MgAu3B (Pm-3m)

MgAu3B was modelled from MgNi3B (Pm-3m) by replacing Ni by Au.

How was it computed?
The geometry is from r2SCAN (our DFT code, 500 eV cutoff) under symmetry constraints. Values from PBEsol (our DFT code) follow a separate relaxation.

Computing times, on virtual CPUs of a shared AMD EPYC server
Method | k-points | One run
r2SCAN (our DFT code) | 10×10×10 | 33 s on 1 CPU
PBEsol (our DFT code) | 10×10×10 | 21 s on 1 CPU
LAK (VASP) | 10×10×10 | not given
HSE06 (our DFT code) | 8×8×8 | 27 s on 4 CPUs
One run is the wall time to compute the 5-atom cell from scratch, at fixed geometry with those k-points, plus any analysis of its bands, orbitals and charges, which differs between methods.

A machine-learned potential finds that this structure, once disturbed, distorts and gains at least 57 meV per atom. The plasma energy is the unscreened one, from the bands' slopes on the Fermi surface, which was sampled on a fine grid of its own, and not on the k-mesh. It is not the plasmon's energy, which is shifted by transitions between bands. Among metals that have been measured, Drude fits to optical data mostly come within 10% of such values for simple and noble metals. They are up to about 40% lower for transition metals and their compounds, and lower still for strongly correlated ones. Spin-orbit coupling can matter with Au: in tests on metals with 5d elements, it lowered the plasma energy by 5% typically and 17% at most. The product ρλ of resistivity and mean free path follows from the Fermi surface alone, which was sampled on a fine grid of its own, and not on the k-mesh. It assumes one mean free path λ for all electrons, and gives neither ρ nor λ by itself. The smaller it is, the less resistivity a thin film's or wire's surfaces add. As a guide to real films it is rough: among metals that have been measured, fits to resistivity against thickness match it for some, and are larger for most, at times tenfold. Spin-orbit coupling can matter with Au: in tests on W and Pt, it raised ρλ by 10 to 25%.

Where are the atoms?
data_MgAu3B
_symmetry_space_group_name_H-M 'Pm-3m'
_symmetry_Int_Tables_number 221
_cell_length_a 4.375
_cell_length_b 4.375
_cell_length_c 4.375
_cell_angle_alpha 90
_cell_angle_beta 90
_cell_angle_gamma 90
loop_
_atom_site_label
_atom_site_fract_x
_atom_site_fract_y
_atom_site_fract_z
B1 0.5 0.5 0.5
Mg1 0 0 0
Au1 0 0.5 0.5

What does the calculation predict?
Method | Formation energy (eV/atom) | Volume per atom (Å³) | Drude plasma energy (mean over directions), in eV | Resistivity times mean free path, ρλ (mean over directions), in 10⁻¹⁶ Ω m²
r2SCAN | 0.022 | 16.74 | 6.32 | 12.3
PBEsol | −0.018 | 16.42 | 6.12 | 12.3

It has no band gap in r2SCAN. It has none in HSE06 either.

What is known of its stability?
At 0 K, PBEsol finds it unstable, with imaginary vibration at the zone centre (down to 55i cm⁻¹). In r2SCAN it is unstable against its elements.